Computed properties of In2AlN2As (I-4m2)

This crystal was derived from In2AlP2As (I-4m2; itself made from InP by substitution) by replacing P by N.

Method
PBEsol: plane-wave DFT (VASP), gave the structure
PET-OMAD-S: machine-learned potential, relaxed for itself
r2SCAN: meta-GGA DFT (VASP), relaxed for itself

Computing times, on virtual CPUs of a shared Intel Xeon server
Method | k-points | One run
PBEsol (VASP) | 10×10×10 | 94 s on 1 CPU
r2SCAN (VASP) | 10×10×10 | 3.4 min on 2 CPUs
PET-OMAD-S | n/a | under 1 s on 1 CPU
One run is the wall time to compute the 6-atom cell from scratch, at fixed geometry with those k-points, plus any analysis of its bands, orbitals and charges, which differs between methods.

The hardness isn't simulated, but is estimated as 0.151 times the shear modulus, by Teter's empirical rule. In tests on known covalent crystals, that was typically within 20% of the measured hardness, and at times 50% off. It leaves out the hardening of real samples by alloying, dopants and other defects. The density of states is a broadened average over interpolated bands, and can be 20% or more from the value at the Fermi level itself.

Properties
Property | PBEsol | PET-OMAD-S | r2SCAN
Formation energy (eV/atom) | −0.281 | −0.294 | −0.397
Volume per atom (Å³) | 16.78 | 16.83 | 16.86
Bulk modulus (GPa) | 110 | 111 | n/a
Vickers hardness estimate (GPa) | 4.4 | 4.3 | n/a
Density of states at E_F (states/eV per atom) | 0.12 | n/a | 0.09
Shear modulus (GPa) | 29 | 28 | n/a
Debye temperature from elasticity (K) | 290 | 287 | n/a
Highest phonon at Γ (cm⁻¹) | 549 | 552 | n/a

It has no band gap in PBEsol, and the states at the Fermi level are mainly As p.

Stability
At 0 K, PBEsol finds no imaginary vibration at the zone centre.

Structure
Tetragonal, I-4m2 (No. 119), with a = 3.659 Å, c = 15.033 Å
Al 2b (0, 0, 1/2)
N 4f (0, 1/2, 0.0509)
As 2d (1/2, 0, 1/4)
In 4e (0, 0, 0.1320)